Computed properties of Hg5Se4Te (P3m1)

The starting structure is a calculated one from the Alexandria database (agm006123880).

The geometry is from r2SCAN (VASP, 450 eV cutoff) under symmetry constraints. Values from PBEsol (VASP), the machine-learned potential PET-OMAD-S and BEEF-vdW (VASP) follow a separate relaxation.

Computing times, on virtual CPUs of a shared Intel Xeon server
Method | k-points | One run
r2SCAN (VASP) | 5×5×1 | 5 min on 6 CPUs
PBEsol (VASP) | 5×5×1 | 4.8 min on 2 CPUs
BEEF-vdW (VASP) | 5×5×1 | 3.5 min on 6 CPUs
HSE03 (VASP) | 3×3×1 | 9.5 min on 12 CPUs
PET-OMAD-S | n/a | under 1 s on 1 CPU
One run is the wall time to compute the 20-atom cell from scratch, at fixed geometry with those k-points, plus any analysis of its bands, orbitals and charges, which differs between methods.

BEEF-vdW is a GGA with nonlocal correlation for dispersion forces, fitted with surface chemistry in mind.

The crystal is trigonal (P3m1). Its primitive cell in fractional coordinates:
a, b, c = 4.435, 4.435, 36.284 Å; α, β, γ = 90°, 90°, 120°
Se 0 0 0.0744
Se 0 0 0.2699
Se 0 0 0.4652
Se 0.3333 0.6667 0.1721
Se 0.3333 0.6667 0.3676
Se 0.3333 0.6667 0.5629
Se 0.3333 0.6667 0.7697
Se 0.3333 0.6667 0.9766
Te 0 0 0.6653
Te 0 0 0.8722
Hg 0 0 0.0005
Hg 0 0 0.1958
Hg 0 0 0.3909
Hg 0 0 0.5865
Hg 0 0 0.794
Hg 0.3333 0.6667 0.0982
Hg 0.3333 0.6667 0.2933
Hg 0.3333 0.6667 0.4884
Hg 0.3333 0.6667 0.6962
Hg 0.3333 0.6667 0.9033

Method | Formation energy (eV/atom) | Volume per atom (Å³)
r2SCAN | −0.214 | 30.90
PBEsol | −0.169 | 30.16
PET-OMAD-S | −0.178 | 29.95
BEEF-vdW | −0.059 | 33.27

It has no band gap in r2SCAN.

At 0 K, PET-OMAD-S finds a vibration that is very soft or unstable.